Computed properties of Ni2TiAl2 (R3m)

This crystal was modelled from Ni2CuAl2 (R3m; itself made from Al by substitution) by replacing Cu by Ti.

How was it computed?
VASP relaxed the cell in PBEsol, with PBE PAW potentials (Al, Ti_sv, Ni), a 500 eV cutoff, Gaussian smearing of 0.1 eV. A copy was also relaxed with the machine-learned potential PET-OMat-S.

Computing times, on virtual CPUs of a shared server
Method | k-points | One run
PBEsol (VASP) | 15×15×15 | 2 min on 2 CPUs
PET-OMat-S | n/a | under 1 s on 1 CPU
One run is the wall time to compute the 5-atom cell from scratch, at fixed geometry with those k-points, plus any analysis of its bands, orbitals and charges, which differs between methods.

The properties listed below are for a state with no moment on Ni. The plasma energy is the unscreened one, from the bands' slopes on the Fermi surface, which was sampled on a fine grid of its own, and not on the k-mesh. It is not the plasmon's energy, which is shifted by transitions between bands. Among metals that have been measured, Drude fits to optical data mostly come within 10% of such values for simple and noble metals. They are up to about 40% lower for transition metals and their compounds, and lower still for strongly correlated ones. The mean over directions is a root mean square. The product ρλ of resistivity and mean free path follows from the Fermi surface alone, which was sampled on a fine grid of its own, and not on the k-mesh. It assumes one mean free path λ for all electrons, and gives neither ρ nor λ by itself. The smaller it is, the less resistivity a thin film's or wire's surfaces add. As a guide to real films it is rough: among metals that have been measured, fits to resistivity against thickness match it for some, and are larger for most, at times tenfold. The mean over directions is a harmonic one.

Where are the atoms?
The crystal is trigonal (R3m). Its primitive cell in POSCAR format:
Ni2TiAl2
1.0
1.3647 2.3638 0
-1.3647 2.3638 0
0 -1.5759 10.2001
Al Ni Ti
2 2 1
Direct
0.1933 0.1933 0.5799
0.4012 0.4012 0.2037
0.0044 0.0044 0.0132
0.7972 0.7972 0.3915
0.6039 0.6039 0.8117

What does the calculation predict?
Property | PBEsol | PET-OMat-S
Formation energy (eV/atom) | −0.289 | −0.289
Volume per atom (Å³) | 13.16 | 13.55
Drude plasma energy (mean over directions), in eV | 3.67 | n/a
Resistivity times mean free path, ρλ (mean over directions), in 10⁻¹⁶ Ω m² | 11.4 | n/a

It has no band gap in PBEsol, and the states at the Fermi level are mainly Ni d and Ti d.

What is known of its stability?
At 0 K, PET-OMat-S finds no imaginary vibration in a supercell of 80 atoms.